Relaxed structures: TiV2C2

In TiV2C2, every Ti atom was replaced by Hf or W. Each began in the structure of TiV2C2, and the atoms and the lattice relaxed within its symmetry.

TiV2C2 (R-3m), relaxed in SG4 (VASP):
{"group": "R-3m", "cell": {"a": 2.937, "c": 20.798}, "sites": [["C", "6c", 0, 0, 0.3963], ["Ti", "3a", 0, 0, 0], ["V", "6c", 0, 0, 0.2199]]}

TiV2C2 (R-3m), relaxed in optB86b-vdW (VASP):
{"group": "R-3m", "cell": {"a": 2.957, "c": 20.884}, "sites": [["C", "6c", 0, 0, 0.3964], ["Ti", "3a", 0, 0, 0], ["V", "6c", 0, 0, 0.2195]]}

HfV2C2 (R-3m), relaxed in optB86b-vdW (VASP):
{"group": "R-3m", "cell": {"a": 3.051, "c": 21.501}, "sites": [["C", "6c", 0, 0, 0.401], ["Hf", "3a", 0, 0, 0], ["V", "6c", 0, 0, 0.2181]]}

WV2C2 (R-3m), relaxed in PBEsol (our DFT code):
{"group": "R-3m", "cell": {"a": 2.972, "c": 20.683}, "sites": [["C", "6c", 0, 0, 0.3974], ["V", "6c", 0, 0, 0.2198], ["W", "3a", 0, 0, 0]]}

WV2C2 (R-3m), relaxed in SG4 (VASP):
{"group": "R-3m", "cell": {"a": 2.972, "c": 20.714}, "sites": [["C", "6c", 0, 0, 0.3973], ["V", "6c", 0, 0, 0.2198], ["W", "3a", 0, 0, 0]]}

WV2C2 (R-3m), relaxed in optB86b-vdW (VASP):
{"group": "R-3m", "cell": {"a": 2.992, "c": 20.777}, "sites": [["C", "6c", 0, 0, 0.3976], ["V", "6c", 0, 0, 0.2195], ["W", "3a", 0, 0, 0]]}

WV2C2 (R-3m), relaxed in TPSS (VASP):
{"group": "R-3m", "cell": {"a": 2.992, "c": 20.837}, "sites": [["C", "6c", 0, 0, 0.3977], ["V", "6c", 0, 0, 0.2193], ["W", "3a", 0, 0, 0]]}

WV2C2 (R-3m), relaxed in HSE06 (our DFT code):
{"group": "R-3m", "cell": {"a": 2.974, "c": 20.626}, "sites": [["C", "6c", 0, 0, 0.3982], ["V", "6c", 0, 0, 0.2201], ["W", "3a", 0, 0, 0]]}

WV2C2 (R-3m), held on the lattice of TiV2C2, relaxed in r2SCAN (our DFT code):
{"group": "R-3m", "cell": {"a": 2.957, "c": 20.932}, "sites": [["C", "6c", 0, 0, 0.3973], ["V", "6c", 0, 0, 0.2196], ["W", "3a", 0, 0, 0]]}

WV2C2 (R-3m), held on the lattice of TiV2C2, relaxed in PBEsol (our DFT code):
{"group": "R-3m", "cell": {"a": 2.937, "c": 20.781}, "sites": [["C", "6c", 0, 0, 0.3974], ["V", "6c", 0, 0, 0.2192], ["W", "3a", 0, 0, 0]]}

WV2C2 (R-3m), held on the lattice of TiV2C2, relaxed in optB86b-vdW (VASP):
{"group": "R-3m", "cell": {"a": 2.957, "c": 20.884}, "sites": [["C", "6c", 0, 0, 0.3976], ["V", "6c", 0, 0, 0.2188], ["W", "3a", 0, 0, 0]]}

WV2C2 (R-3m), held on the lattice of TiV2C2, relaxed in HSE06 (our DFT code):
{"group": "R-3m", "cell": {"a": 2.932, "c": 20.803}, "sites": [["C", "6c", 0, 0, 0.3979], ["V", "6c", 0, 0, 0.2195], ["W", "3a", 0, 0, 0]]}
